Magnetic moments of CoTaSi2 (Pnma)

The starting structure is that of TaCoB2 (Pnma), with B replaced by Si.

VASP relaxed the atoms and the lattice in PBE, with PBE PAW potentials (Si, Co, Ta_pv), a 520 eV cutoff, Gaussian smearing of 0.1 eV and 4×7×3 k-points along the computed cell's own vectors. The spins are collinear and spin–orbit coupling is left out, so no moment has an orbital part. An atom's moment is the part within a sphere round it, so the atoms' moments needn't add up to the cell's.

Computing times, on virtual CPUs of a shared server
Method | k-points | Work | Runs | Total CPU time
PBE (VASP) | 4×7×3 | 1 cell of 16 atoms, relaxed | 5 | 49 min
A total includes any relaxation, mostly from another method's geometry, and further runs for band edges, spin states, other properties or references, whose cells and meshes can differ.

The PBE formation energy is against the pure elements, each relaxed by the same method, and has no fitted corrections. In a test on known compounds, such values lay typically 0.05 eV per atom from measured enthalpies, and over 0.18 in one case of ten. It doesn't show whether the crystal is stable against other compounds.

The crystal is orthorhombic, Pnma (No. 62), with a = 6.494 Å, b = 3.822 Å, c = 8.823 Å. These and the sites are of the conventional cell, and the computed one has 16 atoms.

Element | Site | Position | Spin moment in PBE (μB)
Si | 4c | 0.2134, 1/4, 0.5686 | 0.00
Si | 4c | 0.1401, 1/4, 0.1824 | 0.00
Co | 4c | 0.4709, 1/4, 0.1109 | 0.00
Ta | 4c | 0.1340, 1/4, 0.8753 | 0.00

Property | Method and value
Net spin moment of the 16-atom cell | PBE gives 0.00 μB
Formation energy | PBE gives −0.342 eV/atom
Volume | PBE gives 13.69 Å³ per atom

In PBE the state given has no atom with a moment of 0.1 μB or more, and no gap or one of under 0.1 eV. Its spins started with sizes of 2.5 μB on Co. The crystal was first relaxed from a start with parallel spins, and two other patterns of signs were then tried at that geometry. Both ended with much the same moments as the first. An order that wasn't tried may lie lower. The relaxation kept the symmetry of the atoms and their starting spins. Any distortions of under 0.02 Å were then averaged out.